Relaxed structures: K3AuSe2

One point defect at a time was put into K3AuSe2: K vacancy; Se-on-Au antisite. The perfect cell has 24 atoms. Its lattice was held, and the atoms relaxed.

K3AuSe2 (R-3c), relaxed in r2SCAN:
{"group": "R-3c", "cell": {"a": 8.922, "c": 18.214}, "sites": [["Au", "6b", 0, 0, 0], ["K", "18e", 0, 0.2903, 0.25], ["Se", "12c", 0, 0, 0.1337]]}

K3AuSe2 (R-3c), relaxed in PBEsol:
{"group": "R-3c", "cell": {"a": 8.887, "c": 17.929}, "sites": [["Au", "6b", 0, 0, 0], ["K", "18e", 0, 0.2919, 0.25], ["Se", "12c", 0, 0, 0.1349]]}

A neutral K vacancy in K3AuSe2 (R-3c), 24-atom cell, spin-polarized, relaxed in r2SCAN:
{"group": "C2", "cell": {"a": 15.453, "b": 8.922, "c": 13.19, "beta": 112.99}, "sites": [["Au", "4c", 0.1286, 0.6157, 0.8853], ["Au", "4c", 0.1297, 0.1334, 0.3719], ["K", "2a", 0, 0.4152, 0], ["K", "4c", 0.0992, 0.251, 0.7388], ["K", "4c", 0.1014, 0.7762, 0.2564], ["K", "4c", 0.1404, 0.4915, 0.5005], ["K", "4c", 0.1478, 0.9775, 0.0024], ["K", "4c", 0.2378, 0.84, 0.7319], ["Se", "4c", 0.0608, 0.1269, 0.1725], ["Se", "4c", 0.0625, 0.6081, 0.6869], ["Se", "4c", 0.1942, 0.6233, 0.0851], ["Se", "4c", 0.1975, 0.1404, 0.5697]]}

A neutral K vacancy in K3AuSe2 (R-3c), 24-atom cell, spin-polarized, relaxed in PBEsol:
{"group": "C2", "cell": {"a": 15.393, "b": 8.887, "c": 13.007, "beta": 113.23}, "sites": [["Au", "4c", 0.1288, 0.6153, 0.8856], ["Au", "4c", 0.1298, 0.1337, 0.3723], ["K", "2a", 0, 0.4161, 0], ["K", "4c", 0.0988, 0.2518, 0.7387], ["K", "4c", 0.0996, 0.7773, 0.2563], ["K", "4c", 0.1414, 0.4899, 0.5003], ["K", "4c", 0.1487, 0.9768, 0.0029], ["K", "4c", 0.2374, 0.8391, 0.731], ["Se", "4c", 0.0599, 0.1266, 0.1708], ["Se", "4c", 0.0624, 0.6079, 0.6852], ["Se", "4c", 0.1946, 0.6236, 0.0873], ["Se", "4c", 0.1994, 0.1415, 0.5722]]}

A neutral Se-on-Au antisite in K3AuSe2 (R-3c), 24-atom cell, spin-polarized, relaxed in r2SCAN:
{"group": "R-3", "cell": {"a": 8.922, "c": 36.428}, "sites": [["Au", "3b", 0, 0, 0.5], ["Au", "6c", 0, 0, 0.2506], ["K", "18f", 0.0009, 0.2945, 0.1265], ["K", "18f", 0.0077, 0.2986, 0.6256], ["Se", "3a", 0, 0, 0], ["Se", "6c", 0, 0, 0.0723], ["Se", "6c", 0, 0, 0.1839], ["Se", "6c", 0, 0, 0.3174], ["Se", "6c", 0, 0, 0.4331]]}

A neutral Se-on-Au antisite in K3AuSe2 (R-3c), 24-atom cell, spin-polarized, relaxed in PBEsol:
{"group": "R-3", "cell": {"a": 8.887, "c": 35.858}, "sites": [["Au", "3b", 0, 0, 0.5], ["Au", "6c", 0, 0, 0.2506], ["K", "18f", 0.0007, 0.7048, 0.1264], ["K", "18f", 0.0083, 0.7076, 0.6256], ["Se", "3a", 0, 0, 0], ["Se", "6c", 0, 0, 0.073], ["Se", "6c", 0, 0, 0.1832], ["Se", "6c", 0, 0, 0.318], ["Se", "6c", 0, 0, 0.4324]]}
